Relaxed structures: TaWSi4

In TaWSi4, every Si atom was replaced by Al, Ge or As. Each began in the structure of TaWSi4, and the atoms and the lattice relaxed within its symmetry.

TaWAl4 (Cmmm), held on the lattice of TaWSi4, relaxed in PBEsol (GPAW):
{"group": "Cmmm", "cell": {"a": 4.576, "b": 7.978, "c": 4.573}, "sites": [["Al", "4i", 0, 0.337, 0], ["Al", "4j", 0, 0.1667, 0.5], ["Ta", "2a", 0, 0, 0], ["W", "2c", 0, 0.5, 0.5]]}
